Sr3CaSi8 (C222)

This crystal was derived from SrSi2 (I41/amd) by replacing 25% of the Sr by Ca in an ordered pattern.

Method
VASP relaxed the cell in r2SCAN, with PBE PAW potentials (Si, Ca_sv, Sr_sv), a 450 eV cutoff, Gaussian smearing of 0.1 eV. A copy was also relaxed with PBEsol (GPAW) and the machine-learned potential PET-OMAD-S.

Computing times, on virtual CPUs of a shared server
Method | k-points | One run
r2SCAN (VASP) | 5×5×5 | not given
PBEsol (GPAW) | 5×5×5 | 4 min on 2 CPUs
SCAN (VASP) | 5×5×5 | not given
PET-OMAD-S | n/a | under 1 s on 1 CPU
One run is the wall time to compute the 12-atom cell from scratch, at fixed geometry with those k-points, plus any analysis of its bands, orbitals and charges, which differs between methods.

The density of states is a broadened average over interpolated bands, and can be 20% or more from the value at the Fermi level itself. The orbitals' densities at the program's own Fermi level add up to more than the r2SCAN density of states. Two such values in three are over 10% too low, and some by half.

Properties
Property | r2SCAN | PBEsol | PET-OMAD-S
Formation energy (eV/atom) | −0.401 | −0.417 | −0.425
Volume per atom (Å³) | 22.27 | 21.73 | 21.51
Bulk modulus (GPa) | n/a | n/a | 57
Density of states within 0.4 eV of E_F (states/eV per atom) | 0.27 | 0.28 | n/a

It has no band gap in r2SCAN, and the states at the Fermi level are mainly Si p and Si s.

Stability
At 0 K, PET-OMAD-S finds no imaginary vibration in a supercell of 48 atoms. Its r2SCAN energy of mixing from SrSi2 and CaSi2 in the I41/amd structure is +5 meV/atom.

Structure
data_Sr3CaSi8
_symmetry_space_group_name_H-M 'C222'
_symmetry_Int_Tables_number 21
_cell_length_a 6.233
_cell_length_b 13.737
_cell_length_c 6.242
_cell_angle_alpha 90
_cell_angle_beta 90
_cell_angle_gamma 90
loop_
_atom_site_label
_atom_site_fract_x
_atom_site_fract_y
_atom_site_fract_z
Si1 0 0.4163 0.5
Si2 0 0.0838 0
Si3 0.2463 0.1651 0.7449
Ca1 0 0 0.5
Sr1 0 0.5 0
Sr2 0.25 0.25 0.2487